Relaxed structures: SrPtSi

One point defect at a time was put into SrPtSi: Si vacancy; Sr vacancy; Pt interstitial. The perfect cell has 24 atoms. Its lattice was held, and the atoms relaxed.

A neutral Si vacancy in SrPtSi (P213), 24-atom cell, relaxed in PBE (Quantum ESPRESSO):
{"group": "R3", "cell": {"a": 9.25, "c": 22.657}, "sites": [["Pt", "3a", 0, 0, 0.2072], ["Pt", "3a", 0, 0, 0.705], ["Pt", "9b", 0.1062, 0.7141, 0.5977], ["Pt", "9b", 0.1082, 0.7172, 0.0989], ["Si", "3a", 0, 0, 0.9203], ["Si", "9b", 0.0387, 0.7676, 0.6928], ["Si", "9b", 0.0527, 0.7782, 0.1939], ["Sr", "3a", 0, 0, 0.0668], ["Sr", "3a", 0, 0, 0.5566], ["Sr", "9b", 0.0853, 0.4081, 0.9802], ["Sr", "9b", 0.0889, 0.4152, 0.4778]]}

A neutral Sr vacancy in SrPtSi (P213), 24-atom cell, relaxed in PBE (Quantum ESPRESSO):
{"group": "R3", "cell": {"a": 9.25, "c": 22.657}, "sites": [["Pt", "3a", 0, 0, 0.2953], ["Pt", "3a", 0, 0, 0.7944], ["Pt", "9b", 0.0384, 0.7697, 0.5671], ["Pt", "9b", 0.0516, 0.7755, 0.0696], ["Si", "3a", 0, 0, 0.0769], ["Si", "3a", 0, 0, 0.5791], ["Si", "9b", 0.1021, 0.7065, 0.9747], ["Si", "9b", 0.1088, 0.715, 0.473], ["Sr", "3a", 0, 0, 0.4342], ["Sr", "9b", 0.0232, 0.2646, 0.6866], ["Sr", "9b", 0.0786, 0.4084, 0.8572]]}

A neutral Pt interstitial in SrPtSi (P213), 24-atom cell, relaxed in PBE (Quantum ESPRESSO):
25
Lattice="6.5406 0 6.5406 0 6.5406 6.5406 -6.5406 0 6.5406" pbc="T T T"
Pt -0.533 0.54 3.804
Si 1.079 2.123 4.284
Pt -3.211 0.808 4.488
Pt 0.52 3.753 5.964
Sr -2.266 2.708 6.121
Sr -5.684 0.813 7.298
Sr 0.836 0.754 7.367
Si 2.185 4.303 7.54
Si 4.272 0.925 8.74
Si -2.178 0.933 8.777
Pt -3.842 2.554 9.142
Pt 2.681 2.695 9.118
Sr -0.786 4.079 9.089
Pt -0.552 0.56 10.406
Sr -4.55 5.153 10.481
Sr 2.4 5.624 10.62
Si 1.226 2.084 10.919
Si -1.174 5.502 11.982
Si 5.462 5.497 12.037
Sr -2.45 2.313 12.236
Pt 0.446 3.804 12.406
Pt -2.793 6.002 13.586
Pt 3.759 5.846 13.651
Si 2.047 4.232 14.077
Sr -1.015 4.033 15.449
